K2Ni2Ta4O13 (C2/m)

The starting structure is that of K2Fe2Nb4O13 (C2/m), with Fe replaced by Ni, and Nb replaced by Ta.

VASP relaxed the atoms and the lattice in PBE+U, with PBE PAW potentials (O, K_sv, Ni_pv, Ta_pv), a 520 eV cutoff, Gaussian smearing of 0.05 eV, U = 6.2 eV on Ni d and 6×6×3 k-points along the computed cell's own vectors. r2SCAN was run once at that geometry, with no U, from the same starting spins. The spins are collinear and spin–orbit coupling is left out, so no moment has an orbital part. An atom's moment is the part within a sphere round it, so the atoms' moments needn't add up to the cell's. In a test, such moments on V to Ni lay typically 0.2 to 0.4 μB from measured ordered moments. In a test, a search of spin orders like the one below ended with antiparallel spins for three in four known antiferromagnets, and with parallel ones for seven in eight ferromagnets.

Computing times, on virtual CPUs of a shared Intel Xeon server
Method | k-points | Work | Runs | Total CPU time
PBE+U (VASP) | 6×6×3 | 1 cell of 21 atoms, relaxed | 3 | 2.4 h
r2SCAN (VASP) | 6×6×3 | 1 cell of 21 atoms, fixed geometry | 1 | 93 min
A total includes any relaxation, mostly from another method's geometry, and further runs for band edges, spin states, other properties or references, whose cells and meshes can differ.

The PBE+U formation energy is against the pure elements, each relaxed by the same method but with no U on Ni. It includes the fitted corrections of Wang et al. (2021) that the Materials Project uses: −0.687 eV for each O and −2.541 eV for each Ni. In a test on known compounds, such values lay typically 0.05 eV per atom from measured enthalpies, and over 0.18 in one case of ten. It doesn't show whether the crystal is stable against other compounds.

The crystal is monoclinic (C2/m). Its 21-atom cell in JSON:
{"lattice_angstrom": [[0.0, -3.9345, 0.0], [-7.9781, 1.9673, -0.0167], [1.6516, 0.0, -9.3974]], "species": ["O", "O", "O", "O", "O", "O", "O", "O", "O", "O", "O", "O", "O", "K", "K", "Ni", "Ni", "Ta", "Ta", "Ta", "Ta"], "fractional": [[0.6303, 0.2607, 0.6128], [0.3697, 0.7393, 0.3872], [0.0, 0.0, 0.5], [0.7, 0.4, 0.9359], [0.3, 0.6, 0.0641], [0.1656, 0.3312, 0.4186], [0.8344, 0.6688, 0.5814], [0.068, 0.136, 0.7956], [0.771, 0.542, 0.2563], [0.229, 0.458, 0.7437], [0.932, 0.864, 0.2044], [0.13, 0.26, 0.1052], [0.87, 0.74, 0.8948], [0.5561, 0.1123, 0.2486], [0.4439, 0.8877, 0.7514], [0.7644, 0.5287, 0.7345], [0.2356, 0.4713, 0.2655], [0.8349, 0.6698, 0.0695], [0.879, 0.758, 0.4176], [0.1651, 0.3302, 0.9305], [0.121, 0.242, 0.5824]]}

Spin moments in μB, in the same order of atoms:
PBE+U: 0.03 0.03 0.00 0.02 0.02 0.02 0.02 0.00 0.05 0.05 0.00 0.02 0.02 0.00 0.00 1.80 1.80 0.01 0.01 0.01 0.01
r2SCAN: 0.04 0.04 0.00 0.04 0.04 0.04 0.04 0.01 0.08 0.08 0.01 0.04 0.04 0.00 0.00 1.69 1.69 0.01 0.01 0.01 0.01

Property | Method and value
Net spin moment of the 21-atom cell | PBE+U gives 4.00 μB, r2SCAN gives 4.00 μB
Formation energy | PBE+U gives −2.821 eV/atom
Volume | PBE+U gives 14.05 Å³ per atom

In PBE+U the state given has parallel spins, and a gap at the computed k-points. Its spins started with sizes of 3 μB on Ni. The crystal was first relaxed from a start with parallel spins, and one other pattern of signs was then tried at that geometry. The first state is the one given. The other had antiparallel spins that cancel, and lay within 1 meV per atom of Ni of it, above or below. So small a difference leaves the true order open. The relaxation kept the symmetry of the atoms and their starting spins. Any distortions of under 0.02 Å were then averaged out.